Trigonal Ca3Ag2 from first principles

The starting structure is a calculated one from the Alexandria database (agm003195122).

Our DFT code relaxed the cell in r2SCAN, with our DFT code's soft PAW datasets, plane waves to 500 eV, Gaussian smearing of 0.1 eV. A copy was also relaxed with PBEsol (our DFT code).

Computing times, on virtual CPUs of a shared AMD EPYC server
Method | k-points | One run
r2SCAN (our DFT code) | 9×9×6 | 30 s on 1 CPU
PBEsol (our DFT code) | 9×9×6 | 22 s on 1 CPU
r2SCAN+SOC (our DFT code) | 9×9×6 | 59 s on 1 CPU
One run is the wall time to compute the 5-atom cell from scratch, at fixed geometry with those k-points, plus any analysis of its bands, orbitals and charges, which differs between methods.

The plasma energy is the unscreened one, from the bands' slopes on the Fermi surface, which was sampled on a fine grid of its own, and not on the k-mesh. It is not the plasmon's energy, which is shifted by transitions between bands. Among metals that have been measured, Drude fits to optical data mostly come within 10% of such values for simple and noble metals. They are up to about 40% lower for transition metals and their compounds, and lower still for strongly correlated ones. The mean over directions is a root mean square. The product ρλ of resistivity and mean free path follows from the Fermi surface alone, which was sampled on a fine grid of its own, and not on the k-mesh. It assumes one mean free path λ for all electrons, and gives neither ρ nor λ by itself. The smaller it is, the less resistivity a thin film's or wire's surfaces add. As a guide to real films it is rough: among metals that have been measured, fits to resistivity against thickness match it for some, and are larger for most, at times tenfold. The mean over directions is a harmonic one.

The crystal is trigonal (P-3m1). Its primitive cell in POSCAR format:
Ca3Ag2
1.0
5.2006 0 0
-2.6003 4.5038 0
0 0 6.3586
Ca Ag
3 2
Direct
0 0 0
0.3333 0.6667 0.3369
0.6667 0.3333 0.6631
0.3333 0.6667 0.8436
0.6667 0.3333 0.1564

At 0 K, PBEsol finds an imaginary vibration in a supercell of 90 atoms, which may only come from too few k-points, though PBEsol in the program VASP finds no imaginary vibration at the zone centre.

Property | Method and value
Formation energy (eV/atom) | r2SCAN gives −0.191, PBEsol gives −0.200
Volume per atom (Å³) | r2SCAN gives 29.79, PBEsol gives 28.71
Drude plasma energy (mean over directions), in eV | r2SCAN gives 3.91, PBEsol gives 3.84
Resistivity times mean free path, ρλ (mean over directions), in 10⁻¹⁶ Ω m² | r2SCAN gives 16.5, PBEsol gives 15.9

It has no band gap in r2SCAN. Local-orbital LDA in the program SIESTA disagrees on the volume per atom, giving 26.52 Å³.